Relaxed structures: Ti3HfC4

Biaxial strain was applied to Ti3HfC4 in the (001) plane. Positive strain is tensile. Indices refer to the conventional cell of the ordered crystal (Cmmm). On the cubic axes of the simpler crystal in which Ti and Hf aren't told apart, (001) is of the type {110}. The atoms and the rest of the lattice relaxed, so that the only stress is the imposed one.

Ti3HfC4 (Cmmm), relaxed in TM (VASP):
{"group": "Cmmm", "cell": {"a": 6.221, "b": 8.801, "c": 3.117}, "sites": [["C", "4h", 0.2412, 0, 0.5], ["C", "4i", 0, 0.2456, 0], ["Hf", "2b", 0, 0.5, 0], ["Ti", "2a", 0, 0, 0], ["Ti", "4f", 0.25, 0.25, 0.5]]}

Ti3HfC4 (Cmmm), -1% biaxial strain in the (001) plane, relaxed in r2SCAN (VASP):
{"group": "Cmmm", "cell": {"a": 6.181, "b": 8.742, "c": 3.144}, "sites": [["C", "4h", 0.2416, 0, 0.5], ["C", "4i", 0, 0.2454, 0], ["Hf", "2b", 0, 0.5, 0], ["Ti", "2a", 0, 0, 0], ["Ti", "4f", 0.25, 0.25, 0.5]]}

Ti3HfC4 (Cmmm), -1% biaxial strain in the (001) plane, relaxed in PBEsol (Quantum ESPRESSO):
{"group": "Cmmm", "cell": {"a": 6.131, "b": 8.67, "c": 3.12}, "sites": [["C", "4h", 0.2404, 0, 0.5], ["C", "4i", 0, 0.2449, 0], ["Hf", "2b", 0, 0.5, 0], ["Ti", "2a", 0, 0, 0], ["Ti", "4f", 0.25, 0.25, 0.5]]}

Ti3HfC4 (Cmmm), -1% biaxial strain in the (001) plane, relaxed in TM (VASP):
{"group": "Cmmm", "cell": {"a": 6.159, "b": 8.713, "c": 3.134}, "sites": [["C", "4h", 0.2411, 0, 0.5], ["C", "4i", 0, 0.2453, 0], ["Hf", "2b", 0, 0.5, 0], ["Ti", "2a", 0, 0, 0], ["Ti", "4f", 0.25, 0.25, 0.5]]}

Ti3HfC4 (Cmmm), -2% biaxial strain in the (001) plane, relaxed in r2SCAN (VASP):
{"group": "Cmmm", "cell": {"a": 6.119, "b": 8.654, "c": 3.161}, "sites": [["C", "4h", 0.2416, 0, 0.5], ["C", "4i", 0, 0.2451, 0], ["Hf", "2b", 0, 0.5, 0], ["Ti", "2a", 0, 0, 0], ["Ti", "4f", 0.25, 0.25, 0.5]]}

Ti3HfC4 (Cmmm), -2% biaxial strain in the (001) plane, relaxed in PBEsol (Quantum ESPRESSO):
{"group": "Cmmm", "cell": {"a": 6.069, "b": 8.583, "c": 3.138}, "sites": [["C", "4h", 0.2404, 0, 0.5], ["C", "4i", 0, 0.2446, 0], ["Hf", "2b", 0, 0.5, 0], ["Ti", "2a", 0, 0, 0], ["Ti", "4f", 0.25, 0.25, 0.5]]}

Ti3HfC4 (Cmmm), -2% biaxial strain in the (001) plane, relaxed in TM (VASP):
{"group": "Cmmm", "cell": {"a": 6.097, "b": 8.625, "c": 3.152}, "sites": [["C", "4h", 0.2411, 0, 0.5], ["C", "4i", 0, 0.245, 0], ["Hf", "2b", 0, 0.5, 0], ["Ti", "2a", 0, 0, 0], ["Ti", "4f", 0.25, 0.25, 0.5]]}

Ti3HfC4 (Cmmm), -3% biaxial strain in the (001) plane, relaxed in r2SCAN (VASP):
{"group": "Cmmm", "cell": {"a": 6.057, "b": 8.565, "c": 3.179}, "sites": [["C", "4h", 0.2416, 0, 0.5], ["C", "4i", 0, 0.2448, 0], ["Hf", "2b", 0, 0.5, 0], ["Ti", "2a", 0, 0, 0], ["Ti", "4f", 0.25, 0.25, 0.5]]}

Ti3HfC4 (Cmmm), -3% biaxial strain in the (001) plane, relaxed in PBEsol (Quantum ESPRESSO):
{"group": "Cmmm", "cell": {"a": 6.007, "b": 8.495, "c": 3.157}, "sites": [["C", "4h", 0.2404, 0, 0.5], ["C", "4i", 0, 0.2443, 0], ["Hf", "2b", 0, 0.5, 0], ["Ti", "2a", 0, 0, 0], ["Ti", "4f", 0.25, 0.25, 0.5]]}

Ti3HfC4 (Cmmm), -3% biaxial strain in the (001) plane, relaxed in TM (VASP):
{"group": "Cmmm", "cell": {"a": 6.035, "b": 8.537, "c": 3.17}, "sites": [["C", "4h", 0.2411, 0, 0.5], ["C", "4i", 0, 0.2448, 0], ["Hf", "2b", 0, 0.5, 0], ["Ti", "2a", 0, 0, 0], ["Ti", "4f", 0.25, 0.25, 0.5]]}

Ti3HfC4 (Cmmm), -3% biaxial strain in the (001) plane, other dimensions held, relaxed in r2SCAN (VASP):
{"group": "Cmmm", "cell": {"a": 6.057, "b": 8.565, "c": 3.128}, "sites": [["C", "4h", 0.2411, 0, 0.5], ["C", "4i", 0, 0.245, 0], ["Hf", "2b", 0, 0.5, 0], ["Ti", "2a", 0, 0, 0], ["Ti", "4f", 0.25, 0.25, 0.5]]}

Ti3HfC4 (Cmmm), -3% biaxial strain in the (001) plane, other dimensions held, relaxed in PBEsol (Quantum ESPRESSO):
{"group": "Cmmm", "cell": {"a": 6.007, "b": 8.495, "c": 3.103}, "sites": [["C", "4h", 0.2399, 0, 0.5], ["C", "4i", 0, 0.2445, 0], ["Hf", "2b", 0, 0.5, 0], ["Ti", "2a", 0, 0, 0], ["Ti", "4f", 0.25, 0.25, 0.5]]}

Ti3HfC4 (Cmmm), -3% biaxial strain in the (001) plane, other dimensions held, relaxed in TM (VASP):
{"group": "Cmmm", "cell": {"a": 6.035, "b": 8.537, "c": 3.117}, "sites": [["C", "4h", 0.2407, 0, 0.5], ["C", "4i", 0, 0.2449, 0], ["Hf", "2b", 0, 0.5, 0], ["Ti", "2a", 0, 0, 0], ["Ti", "4f", 0.25, 0.25, 0.5]]}
